Computed properties of Li2PbSnS2Se2 (P-42m)

This crystal was built from Li2PbSnS2Se2 (C2) by rearranging the S and Se atoms into a pattern of space group P2.

VASP relaxed the cell in HSE06, with PBE PAW potentials (Li_sv, S, Se, Sn_d, Pb_d), a 520 eV cutoff, Gaussian smearing of 0.02 eV, 25% exact exchange screened at 0.2 1/Å, and energies, forces and stresses corrected to twice the k-points along each axis by r2SCAN's change. A copy was also relaxed with r2SCAN (VASP).

Computing times, on virtual CPUs of a shared Intel Xeon server
Method | k-points | One run
HSE06 (VASP) | 3×3×2 | 8.4 min on 16 CPUs
r2SCAN (VASP) | 4×4×3 | 5.9 min on 2 CPUs
r2SCAN+rVV10 (VASP) | 4×4×3 | 9.3 min on 1 CPU
PBE0 (VASP) | 2×2×2 | 3.2 min on 12 CPUs
One run is the wall time to compute the 16-atom cell from scratch, at fixed geometry with those k-points, plus any analysis of its bands, orbitals and charges, which differs between methods. Semilocal runs correct the energies, forces and stresses of HSE06 (VASP) for a coarse k-mesh, and a single run's time leaves them out.

A machine-learned potential finds that this structure, once disturbed, distorts and gains at least 9 meV per atom. Spin-orbit coupling is left out of the properties listed below, though the crystal holds Pb. The formation energy's elemental references include the S8 molecule. The HSE06 k-mesh is coarse, which can put its gap about 0.05 eV off.

The crystal is tetragonal (P-42m). Its primitive cell in extended XYZ format, in Å:
16
Lattice="4.258 0 -5.2104 0 -6.7289 0 -6.5308 0 -5.337" pbc="T T T"
Li -4.76 -6.716 -3.89
Li 0.358 -3.352 -4.052
Li -1.771 -6.716 -1.447
Li -2.631 -3.352 -6.495
S -1.346 -1.938 -2.927
S -0.927 -1.938 -7.621
S 1.122 -4.766 -5.947
S -3.395 -4.766 -4.601
Se -2.357 -5.269 -8.141
Se 0.084 -5.269 -2.407
Se -4.189 -1.435 -5.899
Se 1.916 -1.435 -4.648
Sn -3.265 -3.352 -2.669
Sn 2.129 -6.716 -2.605
Pb -1.136 -6.716 -5.274
Pb 0 -3.352 0

At 0 K, the machine-learned potential PET-OMat-S finds a vibration that is very soft or unstable. In HSE06 another ordering, of space group P-421m, lies 20 meV/atom lower.

Method | Band gap (eV) | Formation energy (eV/atom) | Volume per atom (Å³) | Harmonic-mean electron mass (m_e)
HSE06 | 2.38 | −0.845 | 23.87 | n/a
r2SCAN | 1.95 | −0.914 | 23.96 | 0.483

In HSE06 the gap is indirect. HLE16 in the program VASP disagrees on the harmonic-mean electron mass, giving 1.206 m_e. PBE0 typically makes a semiconductor's gap 0.5 eV too wide. The hybrid PBE0 in the program VASP disagrees on the band gap, giving 3.08 eV.